Computed properties of Al4P3As (I212121)

Al4P3As was derived from In4P3As (I212121; itself made from InP by substitution) by replacing In by Al.

How was it computed?
We optimised the atoms and lattice with plane-wave PBE in our DFT code, keeping the symmetry. We then ran the hybrid HSEsol (VASP) on the result. For comparison we relaxed it with the machine-learned potential PET-MAD-S 1.6+D3(BJ).

The formation energy's elemental references include orthorhombic P.

Where are the atoms?
The crystal is orthorhombic (I212121). Its primitive cell in extended XYZ format, in Å:
16
Lattice="-5.5625 0 0 0 5.5618 0 2.7812 -2.7809 -11.1172" pbc="T T T"
P 0 1.39 -4.142
P -2.781 1.39 -1.347
P -2.781 -1.39 -9.771
P 0 -1.39 -6.975
P 0 4.171 -1.381
P 0 1.39 -9.736
As -2.781 1.39 -6.973
As -2.781 4.171 -4.145
Al -1.391 5.541 0
Al -1.372 2.821 -8.389
Al 1.329 2.781 -5.559
Al -1.372 2.741 -2.728
Al -4.172 2.802 0
Al 1.372 -0.04 -8.389
Al -1.329 0 -5.559
Al -4.191 0.04 -2.728

What does the calculation predict?
Property | Method and value
Band gap (eV) | PBE gives 1.54, HSEsol gives 2.14
Formation energy (eV/atom) | PBE gives −0.597, PET-MAD-S 1.6+D3(BJ) gives −0.683
Volume per atom (Å³) | PBE gives 21.50, PET-MAD-S 1.6+D3(BJ) gives 20.79
Mean static permittivity | PBE gives 10.7

In PBE the gap is nearly direct; the valence edge is mainly P p and As p.

What is known of its stability?
At 0 K, PBE finds no imaginary vibration at the zone centre.

Computing times, on virtual CPUs of a shared Intel Xeon (Granite Rapids) server
Method | k-points | One run
PBE (our DFT code) | 4×4×4 | 74 s on 1 CPU
r2SCAN+D3(BJ) (VASP) | 4×4×4 | not given
HSEsol (VASP) | 2×2×2 | not given
PET-MAD-S 1.6+D3(BJ) | n/a | under 1 s on 1 CPU
One run is the wall time to compute the 16-atom cell from scratch, at fixed geometry with those k-points, plus any analysis of its bands, orbitals and charges, which differs between methods.